Computed properties of Ga2BiBr (P-6m2)

Ga2BiBr was modelled from Ga2BiI (P-6m2; itself made from GaSe by substitution) by replacing I by Br.

Method
The geometry is from rev-vdW-DF2 (VASP, 450 eV cutoff) under symmetry constraints.

Computing times, on virtual CPUs of a shared server
Method | k-points | One run
rev-vdW-DF2 (VASP) | 12×12×2 | 2.9 min on 12 CPUs
r2SCAN+rVV10 (VASP) | 12×12×2 | 33 min on 8 CPUs
One run is the wall time to compute the 8-atom cell from scratch, at fixed geometry with those k-points, plus any analysis of its bands, orbitals and charges, which differs between methods.

A machine-learned potential finds that this structure, once disturbed, distorts and gains at least 85 meV per atom. The density of states is a broadened average over interpolated bands, and can be 20% or more from the value at the Fermi level itself. The formation energy's elemental references include the Br2 molecule.

Structure
The crystal is hexagonal (P-6m2). Its primitive cell in extended XYZ format, in Å:
8
Lattice="3.7865 0 0 -1.8932 3.2792 0 0 0 20.114" pbc="T T T"
Ga 0 0 1.228
Ga 0 0 18.886
Ga 1.893 1.093 8.154
Ga 1.893 1.093 11.96
Br 0 2.186 13.686
Br 0 2.186 6.428
Bi 1.893 1.093 17.078
Bi 1.893 1.093 3.036

Properties
Formation energy (eV/atom): rev-vdW-DF2 gives −0.210
Volume per atom (Å³): rev-vdW-DF2 gives 31.22
Density of states at E_F (states/eV per atom): rev-vdW-DF2 gives 0.26

It has no band gap in rev-vdW-DF2, and the states at the Fermi level are mainly Bi p and Ga p.